Orthorhombic Ru3CuAl4 from first principles

Ru3CuAl4 was derived from Ru3NiAl4 (Pmmm) by replacing Ni by Cu.

We optimised the atoms and lattice with plane-wave r2SCAN in our DFT code, keeping the symmetry. For comparison we relaxed it with PBEsol (our DFT code) and the machine-learned potential MACE-MPA-0.

Computing times, on virtual CPUs of a shared AMD EPYC server
Method | k-points | One run
r2SCAN (our DFT code) | 12×9×5 | 46 s on 1 CPU
PBEsol (our DFT code) | 12×9×5 | 45 s on 1 CPU
r2SCAN+rVV10 (VASP) | 12×9×5 | not given
OFR2 (VASP) | 12×9×5 | not given
HSE06 (our DFT code) | 10×7×4 | 53 s on 4 CPUs
MACE-MPA-0 | n/a | under 1 s on 1 CPU
One run is the wall time to compute the 8-atom cell from scratch, at fixed geometry with those k-points, plus any analysis of its bands, orbitals and charges, which differs between methods.

The resistivity is only the part that phonons cause in a perfect, ordered crystal, by the Boltzmann equation with harmonic phonons and no thermal expansion. In tests, half of 74 compounds measured 1.1 to 2 times r2SCAN's value, or 1.2 to 2.1 times PBEsol's, in part from their defects. A quarter measured more, carbides often several times as much, and a few about a third less than was computed. The mean over directions is the inverse of the mean conductivity, and is near a polycrystal's value. The density of states is a broadened average over interpolated bands, and can be 20% or more from the value at the Fermi level itself.

The crystal is orthorhombic, Pmmm (No. 47), with a = 3.059 Å, b = 4.128 Å, c = 8.335 Å. Its sites are Al 1f (1/2, 1/2, 0), 1h (1/2, 1/2, 1/2), 2s (1/2, 0, 0.260); Cu 1a (0, 0, 0); Ru 1c (0, 0, 1/2), 2r (0, 1/2, 0.235).

Formation energy (eV/atom): r2SCAN gives −0.697, PBEsol gives −0.616, MACE-MPA-0 gives −0.631
Volume per atom (Å³): r2SCAN gives 13.15, PBEsol gives 13.08, MACE-MPA-0 gives 13.47
Resistivity from phonons at 300 K (mean over directions), in μΩ cm: r2SCAN gives 5.98, PBEsol gives 6.33
Bulk modulus (GPa): PBEsol gives 195, MACE-MPA-0 gives 180
Density of states at E_F (states/eV per atom): r2SCAN gives 0.23, PBEsol gives 0.26
Shear modulus (GPa): PBEsol gives 114, MACE-MPA-0 gives 104

It has no band gap in r2SCAN. It has none in HSE06 either.

At 0 K, r2SCAN finds no imaginary vibration in a supercell of 192 atoms.